Relaxed structures: LaNi2

Biaxial strain was applied to LaNi2 in the (001) plane. Positive strain is tensile. The atoms and the rest of the lattice relaxed, so that the only stress is the imposed one.

LaNi2 (Fd-3m), -1.5% biaxial strain in the (001) plane, relaxed in PBE:
{"group": "I4_1/amd", "origin": 2, "cell": {"a": 5.137, "c": 7.517}, "sites": [["La", "4b", 0, 0.25, 0.375], ["Ni", "8c", 0, 0, 0]]}

LaNi2 (Fd-3m), -3% biaxial strain in the (001) plane, relaxed in PBE:
{"group": "I4_1/amd", "origin": 2, "cell": {"a": 5.059, "c": 7.657}, "sites": [["La", "4b", 0, 0.25, 0.375], ["Ni", "8c", 0, 0, 0]]}

LaNi2 (Fd-3m), -4.5% biaxial strain in the (001) plane, relaxed in PBE:
{"group": "I4_1/amd", "origin": 2, "cell": {"a": 4.981, "c": 7.802}, "sites": [["La", "4b", 0, 0.25, 0.375], ["Ni", "8c", 0, 0, 0]]}

LaNi2 (Fd-3m), -4.5% biaxial strain in the (001) plane, other dimensions held, relaxed in PBE:
{"group": "I4_1/amd", "origin": 2, "cell": {"a": 4.981, "c": 7.376}, "sites": [["La", "4b", 0, 0.25, 0.375], ["Ni", "8c", 0, 0, 0]]}
